Relaxed structures: Cu2O

A uniaxial stress strained Cu2O along [111]. Positive strain is tensile. The atoms and the rest of the lattice relaxed, so that the only stress is the imposed one.

Cu2O (Pn-3m), -3% uniaxial strain along [111], relaxed in PBEsol (VASP):
{"group": "R-3m", "cell": {"a": 6.069, "c": 7.11}, "sites": [["Cu", "3b", 0, 0, 0.5], ["Cu", "9d", 0, 0.5, 0.5], ["O", "6c", 0, 0, 0.2427]]}

Cu2O (Pn-3m), -1.5% uniaxial strain along [111], relaxed in PBEsol (VASP):
{"group": "R-3m", "cell": {"a": 6.028, "c": 7.22}, "sites": [["Cu", "3b", 0, 0, 0.5], ["Cu", "9d", 0, 0.5, 0.5], ["O", "6c", 0, 0, 0.2464]]}

Cu2O (Pn-3m), +1.5% uniaxial strain along [111], relaxed in PBEsol (VASP):
{"group": "R-3m", "cell": {"a": 5.941, "c": 7.44}, "sites": [["Cu", "3a", 0, 0, 0], ["Cu", "9e", 0, 0.5, 0], ["O", "6c", 0, 0, 0.2466]]}
